Tetragonal PdAl2Se4 from first principles

This crystal was derived from CuAl2Se4 (P-42m) by replacing Cu by Pd.

How was it computed?
r2SCAN: meta-GGA DFT (our DFT code), gave the structure
PBEsol: plane-wave DFT (our DFT code), relaxed for itself
PET-OMAD-S: machine-learned potential, relaxed for itself

Computing times, on virtual CPUs of a shared AMD EPYC server
Method | k-points | One run
r2SCAN (our DFT code) | 7×7×6 | 45 s on 1 CPU
r2SCAN (VASP) | 7×7×6 | not given
PBEsol (our DFT code) | 7×7×6 | 35 s on 1 CPU
LAK (VASP) | 7×7×6 | not given
mBEEF (VASP) | 7×7×6 | not given
PET-OMAD-S | n/a | under 1 s on 1 CPU
PBEsol+DMFT (w2dynamics) | 6×6×6 | not given
One run is the wall time to compute the 7-atom cell from scratch, at fixed geometry with those k-points, plus any analysis of its bands, orbitals and charges, which differs between methods. DMFT's k-points and times are for primitive cells, which can have fewer atoms, and one run covers its bands and all the iterations of its loop.

The density of states is a broadened average over interpolated bands, and can be 20% or more from the value at the Fermi level itself.

Where are the atoms?
The crystal is tetragonal (P-42m). Its primitive cell in POSCAR format:
PdAl2Se4
1.0
5.2727 0 0
0 5.2727 0
0 0 6.1132
Al Pd Se
2 1 4
Direct
0.5 0 0.5
0 0.5 0.5
0 0 0
0.265 0.265 0.2533
0.265 0.735 0.7467
0.735 0.735 0.2533
0.735 0.265 0.7467

What is known of its stability?
At 0 K, PBEsol finds an imaginary vibration in a supercell of 56 atoms, which may only come from too few k-points.

What does the calculation predict?
Property | r2SCAN | PBEsol | PET-OMAD-S
Formation energy (eV/atom) | −0.667 | −0.527 | −0.529
Volume per atom (Å³) | 24.28 | 23.36 | 23.38
Bulk modulus (GPa) | n/a | 42 | 41
Density of states at E_F (states/eV per atom) | 0.67 | 0.64 | n/a
Shear modulus (GPa) | n/a | 8 | 13
Highest phonon at Γ (cm⁻¹) | n/a | 393 | 386

It has no band gap in r2SCAN, and the states at the Fermi level are mainly Se p and Pd d. The hybrid HSE06 in the program VASP has no result, as it failed a test of convergence. Dynamical mean-field theory (PBEsol+DMFT in w2dynamics; U = 5.1 eV and J = 0.7 eV on Pd d; a static U of 3 eV on Se p) describes the paramagnet at 600 K. Such results depend on U and J, and some true Mott insulators stay metals. The paramagnet is a Fermi liquid. It has a mass enhancement of 1.2 and no large unscreened d moment.